Relaxed structures: ZrTi5N4O6

Biaxial strain was applied to ZrTi5N4O6 in the (001) plane. Positive strain is tensile. Indices refer to the conventional cell of the ordered crystal (Cm). The atoms and the rest of the lattice relaxed, so that the only stress is the imposed one.

ZrTi5N4O6 (Cm), -1% biaxial strain in the (001) plane, relaxed in PBE (GPAW):
{"group": "Cm", "cell": {"a": 9.923, "b": 3.848, "c": 10.049, "beta": 90.53}, "sites": [["N", "2a", 0.1909, 0.5, 0.9127], ["N", "2a", 0.1941, 0.5, 0.577], ["N", "2a", 0.2952, 0, 0.0823], ["N", "2a", 0.3057, 0, 0.4261], ["O", "2a", 0.0435, 0, 0.3819], ["O", "2a", 0.052, 0, 0.117], ["O", "2a", 0.249, 0.5, 0.2578], ["O", "2a", 0.2523, 0, 0.7473], ["O", "2a", 0.4566, 0.5, 0.616], ["O", "2a", 0.4593, 0.5, 0.8764], ["Ti", "2a", 0.1431, 0, 0.9393], ["Ti", "2a", 0.144, 0, 0.5506], ["Ti", "2a", 0.1971, 0, 0.2549], ["Ti", "2a", 0.3023, 0.5, 0.7486], ["Ti", "2a", 0.3558, 0.5, 0.4523], ["Zr", "2a", 0.359, 0.5, 0.0599]]}

ZrTi5N4O6 (Cm), -0.5% biaxial strain in the (001) plane, relaxed in PBE (GPAW):
{"group": "Cm", "cell": {"a": 9.973, "b": 3.867, "c": 10.015, "beta": 90.59}, "sites": [["N", "2a", 0.1911, 0.5, 0.913], ["N", "2a", 0.1943, 0.5, 0.5767], ["N", "2a", 0.2955, 0, 0.082], ["N", "2a", 0.3054, 0, 0.4263], ["O", "2a", 0.0438, 0, 0.3819], ["O", "2a", 0.0521, 0, 0.1167], ["O", "2a", 0.2485, 0.5, 0.2576], ["O", "2a", 0.2525, 0, 0.7475], ["O", "2a", 0.4565, 0.5, 0.6158], ["O", "2a", 0.4592, 0.5, 0.8765], ["Ti", "2a", 0.1432, 0, 0.9393], ["Ti", "2a", 0.1441, 0, 0.5504], ["Ti", "2a", 0.1971, 0, 0.2547], ["Ti", "2a", 0.3022, 0.5, 0.7489], ["Ti", "2a", 0.3554, 0.5, 0.4525], ["Zr", "2a", 0.359, 0.5, 0.0602]]}

ZrTi5N4O6 (Cm), +0.5% biaxial strain in the (001) plane, relaxed in PBE (GPAW):
{"group": "Cm", "cell": {"a": 10.073, "b": 3.906, "c": 9.951, "beta": 90.71}, "sites": [["N", "2a", 0.1914, 0.5, 0.9136], ["N", "2a", 0.1948, 0.5, 0.576], ["N", "2a", 0.296, 0, 0.0815], ["N", "2a", 0.3048, 0, 0.4268], ["O", "2a", 0.0445, 0, 0.3818], ["O", "2a", 0.0524, 0, 0.1161], ["O", "2a", 0.2478, 0.5, 0.2572], ["O", "2a", 0.2526, 0, 0.748], ["O", "2a", 0.4559, 0.5, 0.6155], ["O", "2a", 0.459, 0.5, 0.8766], ["Ti", "2a", 0.1435, 0, 0.9392], ["Ti", "2a", 0.1445, 0, 0.55], ["Ti", "2a", 0.1972, 0, 0.2544], ["Ti", "2a", 0.302, 0.5, 0.7495], ["Ti", "2a", 0.3545, 0.5, 0.4531], ["Zr", "2a", 0.359, 0.5, 0.0609]]}

ZrTi5N4O6 (Cm), +1% biaxial strain in the (001) plane, relaxed in PBE (GPAW):
{"group": "Cm", "cell": {"a": 10.123, "b": 3.926, "c": 9.921, "beta": 90.79}, "sites": [["N", "2a", 0.1916, 0.5, 0.9139], ["N", "2a", 0.195, 0.5, 0.5757], ["N", "2a", 0.2963, 0, 0.0812], ["N", "2a", 0.3044, 0, 0.4271], ["O", "2a", 0.0449, 0, 0.3817], ["O", "2a", 0.0526, 0, 0.1158], ["O", "2a", 0.2476, 0.5, 0.257], ["O", "2a", 0.2525, 0, 0.7482], ["O", "2a", 0.4555, 0.5, 0.6153], ["O", "2a", 0.4588, 0.5, 0.8767], ["Ti", "2a", 0.1437, 0, 0.9391], ["Ti", "2a", 0.1448, 0, 0.5496], ["Ti", "2a", 0.1973, 0, 0.2541], ["Ti", "2a", 0.302, 0.5, 0.7499], ["Ti", "2a", 0.3539, 0.5, 0.4534], ["Zr", "2a", 0.359, 0.5, 0.0612]]}

ZrTi5N4O6 (Cm), +1% biaxial strain in the (001) plane, other dimensions held, relaxed in PBE (GPAW):
{"group": "Cm", "cell": {"a": 10.123, "b": 3.926, "c": 9.982, "beta": 90.65}, "sites": [["N", "2a", 0.192, 0.5, 0.9138], ["N", "2a", 0.1954, 0.5, 0.5761], ["N", "2a", 0.2957, 0, 0.0812], ["N", "2a", 0.3041, 0, 0.4267], ["O", "2a", 0.0452, 0, 0.3821], ["O", "2a", 0.0523, 0, 0.1158], ["O", "2a", 0.2479, 0.5, 0.2568], ["O", "2a", 0.2526, 0, 0.7483], ["O", "2a", 0.4555, 0.5, 0.6148], ["O", "2a", 0.4589, 0.5, 0.877], ["Ti", "2a", 0.1436, 0, 0.9395], ["Ti", "2a", 0.1449, 0, 0.5491], ["Ti", "2a", 0.1972, 0, 0.2541], ["Ti", "2a", 0.3021, 0.5, 0.75], ["Ti", "2a", 0.354, 0.5, 0.4539], ["Zr", "2a", 0.3588, 0.5, 0.0608]]}
